Relaxed structures: NdLaTe6

Sheets with different numbers of (001) layers were taken from layered NdLaTe6, stacked as in the bulk. Indices refer to the conventional cell of the ordered crystal (Amm2). Each sheet stands free in vacuum, and its atoms and in-plane lattice relaxed.

A sheet of NdLaTe6 (Amm2), 1 layer, spin-polarized, relaxed in PBE+D3(BJ):
8
Lattice="4.3713 0 0 0 4.3713 0 0 0 22.318" pbc="T T F"
Te 2.186 0 6.5
Te 0 2.186 6.5
Nd 0 0 9.048
Te 2.186 2.186 9.902
Te 0 0 12.293
La 2.186 2.186 13.225
Te 2.186 0 15.82
Te 0 2.186 15.82

A sheet of NdLaTe6 (Amm2), 2 layers, spin-polarized, relaxed in PBE+D3(BJ):
16
Lattice="4.3662 0 0 0 4.3669 0 0 0 35.1966" pbc="T T F"
Te 2.183 0 6.499
Te 0 2.183 6.499
Nd 0 0 9.051
Te 2.183 2.183 9.903
Te 0 0 12.29
La 2.183 2.183 13.23
Te 2.183 0 15.816
Te 0 2.183 15.812
Te 0 0 19.389
Te 2.183 2.183 19.384
Nd 2.183 0 21.924
Te 0 2.183 22.782
Te 2.183 0 25.169
La 0 2.183 26.102
Te 0 0 28.697
Te 2.183 2.183 28.697
